Relaxed structures: Cu2As2O7

One point defect at a time was put into Cu2As2O7: O vacancy (site 3 of 4); Cu vacancy. The perfect cell has 44 atoms. Its lattice was held, and the atoms relaxed.

Cu2As2O7 (C2/c), spin-polarized, not the ground state, relaxed in HSE06:
{"group": "C2/c", "cell": {"a": 7.468, "b": 8.236, "c": 9.869, "beta": 111.92}, "sites": [["As", "8f", 0.2344, 0.2655, 0.7924], ["Cu", "8f", 0.204, 0.0672, 0.4888], ["O", "4e", 0, 0.3357, 0.75], ["O", "8f", 0.1291, 0.0851, 0.1073], ["O", "8f", 0.219, 0.4091, 0.1212], ["O", "8f", 0.2371, 0.2491, 0.3692]]}

Cu2As2O7 (C2/c), spin-polarized, not the ground state, relaxed in PBEsol:
{"group": "C2/c", "cell": {"a": 7.461, "b": 8.207, "c": 9.825, "beta": 112.03}, "sites": [["As", "8f", 0.2366, 0.2641, 0.7939], ["Cu", "8f", 0.2031, 0.0674, 0.4883], ["O", "4e", 0, 0.339, 0.75], ["O", "8f", 0.1246, 0.0827, 0.1051], ["O", "8f", 0.2114, 0.4132, 0.1177], ["O", "8f", 0.2302, 0.2511, 0.3694]]}

A neutral O vacancy (site 3 of 4) in Cu2As2O7 (C2/c), 44-atom cell, spin-polarized, not the ground state, relaxed in HSE06:
43
Lattice="7.4682 0 -0.0651 0 -8.2359 0 -0.0304 4.118 -9.1553" pbc="T T T"
Cu 3.426 -1.44 -9.134
Cu 7.125 2.602 -9.111
O 1.273 -1.372 -8.224
O 5.019 2.757 -8.213
O 4.268 -2.833 -8.093
O 0.406 -4.161 -7.966
O 4.142 0.007 -7.978
O 0.606 1.309 -7.994
As 4.355 -4.262 -7.294
As 0.638 -0.164 -7.274
O 6.537 -0.747 -6.868
O 2.796 -4.902 -6.817
As 1.21 -4.286 -6.486
As 4.943 -0.13 -6.504
O 5.19 -4.109 -5.83
O 1.546 -0.064 -5.849
O 1.182 -2.84 -5.718
O 4.972 1.3 -5.69
O 4.278 -1.348 -5.576
O 0.568 -5.473 -5.484
Cu 5.905 -5.572 -4.722
Cu 2.206 -1.572 -4.705
Cu 5.224 -2.6 -4.455
Cu 1.298 1.331 -4.486
O 3.16 -2.783 -3.578
O 6.323 -1.255 -3.578
O 6.943 1.414 -3.598
O 5.99 -4.088 -3.423
O 2.2 0.016 -3.413
As 2.522 -4.168 -2.769
As 6.25 0.144 -2.73
O 4.638 0.731 -2.456
O 0.944 -3.388 -2.222
As 3.053 0.174 -1.952
As 6.837 -3.956 -1.949
O 2.426 -6.736 -1.165
O 3.364 -4.072 -1.233
O 7.013 0.032 -1.231
O 6.736 -5.394 -1.138
O 6.141 -2.722 -1.054
O 3.048 -1.191 -1.058
Cu 4.07 -2.606 -0.194
Cu 0.275 -6.715 -0.111

A neutral O vacancy (site 3 of 4) in Cu2As2O7 (C2/c), 44-atom cell, spin-polarized, not the ground state, relaxed in PBEsol (doubtful):
43
Lattice="7.4606 0 -0.063 0 -8.2072 0 -0.0326 4.1036 -9.1078" pbc="T T T"
Cu 3.405 -1.458 -9.098
Cu 7.135 2.596 -9.066
O 4.321 -2.831 -8.151
O 1.314 -1.391 -8.199
O 5.037 2.695 -8.159
O 4.129 0.009 -7.989
O 0.673 1.342 -7.98
O 0.368 -4.122 -7.932
As 4.362 -4.24 -7.273
As 0.674 -0.15 -7.243
O 6.552 -0.76 -6.821
O 2.803 -4.891 -6.738
As 4.937 -0.126 -6.473
As 1.194 -4.252 -6.435
O 5.256 -4.076 -5.812
O 1.621 -0.043 -5.807
O 1.136 -2.779 -5.66
O 4.252 -1.405 -5.594
O 4.897 1.297 -5.604
O 0.53 -5.448 -5.426
Cu 5.889 -5.564 -4.7
Cu 2.2 -1.559 -4.689
Cu 5.225 -2.601 -4.455
Cu 1.305 1.362 -4.42
O 3.161 -2.744 -3.56
O 6.338 -1.276 -3.623
O 6.941 1.449 -3.572
O 5.885 -4.101 -3.386
O 2.177 -0.032 -3.415
As 2.507 -4.163 -2.764
As 6.256 0.122 -2.73
O 4.639 0.734 -2.411
O 0.921 -3.356 -2.247
As 6.802 -3.954 -1.927
As 3.037 0.144 -1.925
O 2.393 -6.678 -1.192
O 3.354 -4.047 -1.193
O 7.085 0.002 -1.237
O 6.687 -5.387 -1.065
O 6.108 -2.677 -1.04
O 2.987 -1.197 -0.948
Cu 4.059 -2.586 -0.181
Cu 0.284 -6.695 -0.113

A neutral O vacancy (site 3 of 4) in Cu2As2O7 (C2/c), 44-atom cell, spin-polarized, not the ground state, relaxed in r2SCAN:
43
Lattice="7.3477 0 -0.0447 0 -8.2161 0 -0.0546 4.108 -9.1274" pbc="T T T"
Cu 3.373 -1.448 -9.117
Cu 7.014 2.601 -9.082
O 1.272 -1.403 -8.182
O 4.94 2.703 -8.156
O 4.264 -2.837 -8.135
O 0.675 1.312 -8.052
O 0.35 -4.132 -7.937
O 4.018 0.014 -7.945
As 4.302 -4.242 -7.276
As 0.66 -0.14 -7.271
O 6.432 -0.702 -6.813
O 2.745 -4.852 -6.741
As 4.82 -0.112 -6.46
As 1.138 -4.255 -6.443
O 1.592 -0.036 -5.851
O 5.17 -4.08 -5.824
O 1.05 -2.824 -5.628
O 4.175 -1.384 -5.572
O 4.788 1.295 -5.591
O 0.501 -5.494 -5.489
Cu 5.777 -5.56 -4.686
Cu 2.142 -1.567 -4.684
Cu 1.278 1.334 -4.469
Cu 5.157 -2.588 -4.444
O 3.117 -2.765 -3.566
O 6.287 -1.242 -3.623
O 6.829 1.46 -3.536
O 5.839 -4.088 -3.385
O 2.086 -0.022 -3.374
As 2.496 -4.185 -2.785
As 6.163 0.13 -2.72
O 4.539 0.697 -2.441
O 0.932 -3.403 -2.206
As 6.693 -3.957 -1.908
As 2.953 0.146 -1.914
O 3.357 -4.086 -1.254
O 2.348 -6.706 -1.154
O 6.933 0.023 -1.218
O 6.014 -2.669 -1.059
O 6.547 -5.364 -1.034
O 2.914 -1.201 -0.975
Cu 3.985 -2.606 -0.179
Cu 0.255 -6.693 -0.099
